Relaxed structures: Ba2MgB2S6

Films of Ba2MgB2S6 with (100) faces were cut to different thicknesses. Each has the bulk's composition, and bare surfaces. Indices refer to the conventional cell of the ordered crystal (C2/m). The in-plane lattice was held at the bulk's, and all atoms relaxed.

The (100) surface of Ba2MgB2S6 (C2/m), 5.0 Å film, relaxed in HSE06:
11
Lattice="7.7109 0 0 0 6.4198 0 0 0 17.5701" pbc="T T F"
S 0.108 0 6.419
Ba 6.964 3.21 6.897
B 0.634 0 8.118
S 4.628 1.605 8.534
S 4.628 4.815 8.534
Mg 2.728 3.21 8.785
S 0.827 1.605 9.037
S 0.827 4.815 9.037
B 4.821 0 9.452
Ba 6.202 3.21 10.673
S 5.348 0 11.151

The (100) surface of Ba2MgB2S6 (C2/m), 5.0 Å film, relaxed in PBEsol:
11
Lattice="7.5706 0 0 0 6.3822 0 0 0 17.5701" pbc="T T F"
S 0.03 0 6.443
Ba 6.829 3.191 6.91
B 0.579 0 8.136
S 4.571 1.603 8.516
S 4.571 4.78 8.516
Mg 2.678 3.191 8.785
S 0.785 1.603 9.054
S 0.785 4.78 9.054
B 4.777 0 9.434
Ba 6.097 3.191 10.661
S 5.326 0 11.127

The (100) surface of Ba2MgB2S6 (C2/m), 5.0 Å film, relaxed in r2SCAN:
11
Lattice="7.6788 0 0 0 6.4484 0 0 0 17.5701" pbc="T T F"
S 0.109 0 6.428
Ba 6.936 3.224 6.892
B 0.633 0 8.131
S 4.606 1.606 8.515
S 4.606 4.842 8.515
Mg 2.716 3.224 8.785
S 0.827 1.606 9.055
S 0.827 4.842 9.055
B 4.8 0 9.439
Ba 6.175 3.224 10.678
S 5.324 0 11.142

The (100) surface of Ba2MgB2S6 (C2/m), 9.9 Å film, relaxed in HSE06:
22
Lattice="7.7109 0 0 0 6.4198 0 0 0 22.5375" pbc="T T F"
S 0.189 0 6.401
Ba 7.059 3.21 6.912
B 0.676 0 8.101
S 4.651 1.599 8.313
S 4.651 4.821 8.313
S 0.867 1.57 9.077
Mg 2.857 3.21 9.065
S 0.867 4.85 9.077
B 4.799 0 9.164
Ba 6.154 3.21 10.847
S 5.222 0 10.942
S 2.962 3.21 11.596
Ba 2.029 0 11.691
B 3.384 3.21 13.374
Mg 5.326 0 13.473
S 7.316 1.64 13.46
S 7.316 4.779 13.46
S 3.532 1.611 14.224
S 3.532 4.809 14.224
B 7.507 3.21 14.436
Ba 1.125 0 15.626
S 0.284 3.21 16.136

The (100) surface of Ba2MgB2S6 (C2/m), 9.9 Å film, relaxed in PBEsol:
22
Lattice="7.5706 0 0 0 6.3822 0 0 0 22.5375" pbc="T T F"
S 0.098 0 6.449
Ba 6.909 3.191 6.952
B 0.594 0 8.149
S 4.561 1.6 8.323
S 4.561 4.782 8.323
S 0.795 1.568 9.126
Mg 2.774 3.191 9.085
S 0.795 4.814 9.126
B 4.714 0 9.17
S 5.159 0 10.944
Ba 6.033 3.191 10.856
S 2.875 3.191 11.594
Ba 2.002 0 11.681
S 7.239 1.623 13.412
B 3.32 3.191 13.367
S 7.239 4.759 13.412
Mg 5.26 0 13.452
S 3.473 1.591 14.214
S 3.473 4.791 14.214
B 7.44 3.191 14.389
Ba 1.125 0 15.585
S 0.366 3.191 16.088

The (100) surface of Ba2MgB2S6 (C2/m), 9.9 Å film, relaxed in r2SCAN:
22
Lattice="7.6788 0 0 0 6.4484 0 0 0 22.5375" pbc="T T F"
S 0.15 0 6.397
Ba 6.997 3.224 6.899
B 0.639 0 8.1
S 4.601 1.601 8.313
S 4.601 4.848 8.313
S 0.834 1.574 9.078
Mg 2.819 3.224 9.074
S 0.834 4.875 9.078
B 4.764 0 9.163
S 5.22 0 10.94
Ba 6.134 3.224 10.855
S 2.929 3.224 11.597
Ba 2.015 0 11.682
B 3.385 3.224 13.374
Mg 5.331 0 13.463
S 7.315 1.651 13.46
S 7.315 4.798 13.46
S 3.548 1.624 14.224
S 3.548 4.825 14.224
B 7.511 3.224 14.437
Ba 1.153 0 15.639
S 0.32 3.224 16.14

The (100) surface of Ba2MgB2S6 (C2/m), 14.9 Å film, relaxed in HSE06:
33
Lattice="7.7109 0 0 0 6.4198 0 0 0 27.5049" pbc="T T F"
S 0.188 0 6.344
Ba 7.044 3.21 6.865
B 0.676 0 8.044
S 4.661 1.593 8.297
S 4.661 4.827 8.297
S 0.869 1.568 9.021
Mg 2.855 3.21 8.977
S 0.869 4.852 9.021
B 4.805 0 9.178
Ba 6.125 3.21 10.776
S 5.178 0 10.96
S 2.917 3.21 11.527
Ba 2.043 0 11.637
S 7.373 1.64 13.33
B 3.374 3.21 13.271
S 7.373 4.779 13.33
Mg 5.455 0 13.752
S 3.538 1.64 14.175
B 7.537 3.21 14.234
S 3.538 4.779 14.175
Ba 1.157 0 15.868
S 0.283 3.21 15.978
S 5.733 0 16.545
Ba 4.786 3.21 16.729
B 6.106 0 18.327
S 2.331 1.568 18.484
Mg 0.345 3.21 18.528
S 2.331 4.852 18.484
S 6.249 1.593 19.208
S 6.249 4.827 19.208
B 2.524 0 19.461
Ba 3.867 3.21 20.64
S 3.012 0 21.161

The (100) surface of Ba2MgB2S6 (C2/m), 14.9 Å film, relaxed in PBEsol:
33
Lattice="7.5706 0 0 0 6.3822 0 0 0 27.5049" pbc="T T F"
S 0.084 0 6.419
Ba 6.891 3.191 6.938
B 0.592 0 8.115
S 4.578 1.592 8.355
S 4.578 4.791 8.355
Mg 2.771 3.191 9.026
S 0.798 1.565 9.094
S 0.798 4.817 9.094
B 4.724 0 9.235
Ba 6.006 3.191 10.826
S 5.119 0 11.017
S 2.828 3.191 11.54
Ba 2.007 0 11.654
S 7.274 1.619 13.318
B 3.28 3.191 13.288
S 7.274 4.763 13.318
Mg 5.356 0 13.752
S 3.439 1.619 14.187
B 7.433 3.191 14.217
S 3.439 4.763 14.187
Ba 1.135 0 15.851
S 0.314 3.191 15.965
S 5.594 0 16.488
Ba 4.706 3.191 16.679
B 5.988 0 18.27
S 2.344 1.565 18.411
S 2.344 4.817 18.411
Mg 0.371 3.191 18.479
S 6.134 1.592 19.15
S 6.134 4.791 19.15
B 2.55 0 19.39
Ba 3.821 3.191 20.567
S 3.058 0 21.086

The (100) surface of Ba2MgB2S6 (C2/m), 14.9 Å film, relaxed in r2SCAN:
33
Lattice="7.6788 0 0 0 6.4484 0 0 0 27.5049" pbc="T T F"
S 0.133 0 6.336
Ba 6.97 3.224 6.85
B 0.627 0 8.038
S 4.605 1.594 8.303
S 4.605 4.854 8.303
S 0.826 1.572 9.016
Mg 2.805 3.224 8.982
S 0.826 4.876 9.016
B 4.764 0 9.184
Ba 6.097 3.224 10.786
S 5.172 0 10.966
S 2.873 3.224 11.518
Ba 2.017 0 11.626
S 7.348 1.651 13.339
B 3.345 3.224 13.264
S 7.348 4.797 13.339
Mg 5.433 0 13.752
S 3.517 1.651 14.166
B 7.52 3.224 14.241
S 3.517 4.797 14.166
Ba 1.17 0 15.879
S 0.313 3.224 15.987
S 5.693 0 16.539
Ba 4.768 3.224 16.719
B 6.102 0 18.321
S 2.361 1.572 18.488
Mg 0.381 3.224 18.523
S 2.361 4.876 18.488
S 6.261 1.594 19.202
S 6.261 4.854 19.202
B 2.56 0 19.467
Ba 3.896 3.224 20.655
S 3.054 0 21.169
